Ge3C (P63mc)

Ge3C was derived from Ge3Si (P63mc; itself made from Ge by substitution) by replacing Si by C.

How was it computed?
PBE: plane-wave DFT (GPAW), gave the structure
PET-OMat-S: machine-learned potential, relaxed for itself

Computing times, on virtual CPUs of a shared server
Method | k-points | One run
PBE (GPAW) | 11×11×3 | 44 s on 2 CPUs
r2SCAN (GPAW) | 11×11×3 | 3.2 min on 2 CPUs
PET-OMat-S | n/a | under 1 s on 1 CPU
One run is the wall time to compute the 8-atom cell from scratch, at fixed geometry with those k-points, plus any analysis of its bands, orbitals and charges, which differs between methods.

The density of states is a broadened average over interpolated bands, and can be 20% or more from the value at the Fermi level itself. The formation energy's elemental references include diamond-cubic C.

Where are the atoms?
The crystal is hexagonal (P63mc). Its primitive cell in fractional coordinates:
a, b, c = 3.657, 3.657, 12.325 Å; α, β, γ = 90°, 90°, 120°
C 0 0 0.4084
C 0 0 0.9084
Ge 0 0 0.5717
Ge 0 0 0.0717
Ge 0.3333 0.6667 0.3611
Ge 0.6667 0.3333 0.6587
Ge 0.6667 0.3333 0.8611
Ge 0.3333 0.6667 0.1587

What is known of its stability?
At 0 K, PBE finds no imaginary vibration at the zone centre. In PBE it is unstable against its elements.

What does the calculation predict?
Property | PBE | PET-OMat-S
Formation energy (eV/atom) | 0.562 | 0.548
Volume per atom (Å³) | 17.84 | 17.60
Bulk modulus (GPa) | 83 | 81
Density of states at E_F (states/eV per atom) | 0.18 | n/a
Shear modulus (GPa) | 47 | 47
Highest phonon at Γ (cm⁻¹) | 619 | 594

It has no band gap in PBE.